Relaxed structures: TiNb2Mo2N5

One point defect at a time was put into TiNb2Mo2N5: Nb vacancy (site 1 of 2); Nb vacancy (site 2 of 2); Ti-on-Mo antisite (site 1 of 2). The perfect cell has 40 atoms. Its lattice was held, and the atoms relaxed.

A neutral Nb vacancy (site 1 of 2) in TiNb2Mo2N5 (P3m1), 40-atom cell, relaxed in PBE (Quantum ESPRESSO):
{"group": "P3m1", "cell": {"a": 5.828, "c": 14.135}, "sites": [["Mo", "1a", 0, 0, 0.3917], ["Mo", "1a", 0, 0, 0.8055], ["Mo", "3d", 0.501, 0.002, 0.8035], ["Mo", "3d", 0.5029, 0.0058, 0.3983], ["N", "1b", "1/3", "2/3", 0.0979], ["N", "1b", "1/3", "2/3", 0.297], ["N", "1b", "1/3", "2/3", 0.497], ["N", "1b", "1/3", "2/3", 0.7026], ["N", "1b", "1/3", "2/3", 0.8978], ["N", "3d", 0.3318, 0.1659, 0.4983], ["N", "3d", 0.3324, 0.1662, 0.7031], ["N", "3d", 0.3327, 0.1664, 0.8991], ["N", "3d", 0.3412, 0.1706, 0.3053], ["N", "3d", 0.3542, 0.1771, 0.0941], ["Nb", "1a", 0, 0, 0.5998], ["Nb", "3d", 0.5004, 0.0007, 0.6004], ["Nb", "3d", 0.5038, 0.0076, 0.1953], ["Ti", "1a", 0, 0, 0.0219], ["Ti", "3d", 0.5022, 0.0044, 0.9998]]}

A neutral Nb vacancy (site 2 of 2) in TiNb2Mo2N5 (P3m1), 40-atom cell, relaxed in PBE (Quantum ESPRESSO):
{"group": "P3m1", "cell": {"a": 5.828, "c": 14.135}, "sites": [["Mo", "1a", 0, 0, 0.4046], ["Mo", "1a", 0, 0, 0.798], ["Mo", "3d", 0.5022, 0.0044, 0.8024], ["Mo", "3d", 0.5022, 0.0044, 0.4003], ["N", "1b", "1/3", "2/3", 0.0973], ["N", "1b", "1/3", "2/3", 0.3031], ["N", "1b", "1/3", "2/3", 0.501], ["N", "1b", "1/3", "2/3", 0.7015], ["N", "1b", "1/3", "2/3", 0.897], ["N", "3d", 0.332, 0.166, 0.8971], ["N", "3d", 0.3327, 0.1664, 0.0976], ["N", "3d", 0.3327, 0.1664, 0.3022], ["N", "3d", 0.3368, 0.1684, 0.4935], ["N", "3d", 0.3385, 0.1692, 0.709], ["Nb", "1a", 0, 0, 0.1983], ["Nb", "3d", 0.5001, 0.0001, 0.1975], ["Nb", "3d", 0.5025, 0.0049, 0.6009], ["Ti", "1a", 0, 0, 0.999], ["Ti", "3d", 0.001, 0.5005, 0.9993]]}

A neutral Ti-on-Mo antisite (site 1 of 2) in TiNb2Mo2N5 (P3m1), 40-atom cell, relaxed in PBE (Quantum ESPRESSO):
{"group": "P3m1", "cell": {"a": 5.828, "c": 14.135}, "sites": [["Mo", "1a", 0, 0, 0.8028], ["Mo", "3d", 0.0004, 0.5002, 0.3996], ["Mo", "3d", 0.5001, 0.0002, 0.8029], ["N", "1b", "1/3", "2/3", 0.0979], ["N", "1b", "1/3", "2/3", 0.3036], ["N", "1b", "1/3", "2/3", 0.4975], ["N", "1b", "1/3", "2/3", 0.7029], ["N", "1b", "1/3", "2/3", 0.8987], ["N", "3d", 0.3324, 0.1662, 0.4982], ["N", "3d", 0.3329, 0.1664, 0.3028], ["N", "3d", 0.3333, 0.1666, 0.8986], ["N", "3d", 0.3334, 0.1667, 0.7028], ["N", "3d", 0.3336, 0.1668, 0.0977], ["Nb", "1a", 0, 0, 0.1982], ["Nb", "1a", 0, 0, 0.5999], ["Nb", "3d", 0.5006, 0.0012, 0.6007], ["Nb", "3d", 0.5007, 0.0014, 0.1973], ["Ti", "1a", 0, 0, 0.3992], ["Ti", "1a", 0, 0, 0.9994], ["Ti", "3d", 0.0002, 0.5001, 0.9993]]}
